Trigonal Al2AsP from first principles

This crystal was built from AlP (P63/mmc) by making a 2 + 2 superlattice of P and As (0001) planes.

Structure relaxed by r2SCAN in our DFT code. Relaxed separately: the machine-learned potential PET-MAD-S 1.6 and LAK (VASP).

Computing times, on virtual CPUs of a shared Intel Xeon server
Method | k-points | One run
r2SCAN (our DFT code) | 11×11×3 | 59 s on 1 CPU
LAK (VASP) | 11×11×3 | not given
HSE06 (our DFT code) | 10×10×3 | 2.6 min on 6 CPUs
PET-MAD-S 1.6 | n/a | under 1 s on 1 CPU
One run is the wall time to compute the 8-atom cell from scratch, at fixed geometry with those k-points, plus any analysis of its bands, orbitals and charges, which differs between methods.

r2SCAN: This metal's shear constants change too much with the k-mesh or smearing to give. The formation energy's elemental references include orthorhombic P. The density of states is a broadened average over interpolated bands, and can be 20% or more from the value at the Fermi level itself.

{"space_group": "P-3m1 (No. 164)", "abc_angstrom": [3.658, 3.658, 11.743], "angles": [90, 90, 120], "sites": [["Al", "2c", 0, 0, 0.2581], ["Al", "1a", 0, 0, 0], ["Al", "1b", 0, 0, 0.5], ["As", "2d", 0.3333, 0.6667, 0.128], ["P", "2d", 0.6667, 0.3333, 0.3781]]}

At 0 K, PBEsol in our DFT code finds no imaginary vibration at the zone centre.

Property | Method and value
Formation energy (eV/atom) | r2SCAN gives −0.367, PET-MAD-S 1.6 gives −0.357, LAK gives −0.238
Volume per atom (Å³) | r2SCAN gives 17.01, PET-MAD-S 1.6 gives 17.10, LAK gives 17.08
Bulk modulus (GPa) | r2SCAN gives 102, PET-MAD-S 1.6 gives 96
Density of states within 0.4 eV of E_F (states/eV per atom) | r2SCAN gives 0.18, LAK gives 0.17

It has no band gap in r2SCAN, and the states at the Fermi level are mainly As p and P p. It has none in HSE06 either. RPA@r2SCAN in the program VASP has no result, as it didn't converge within the allowed steps.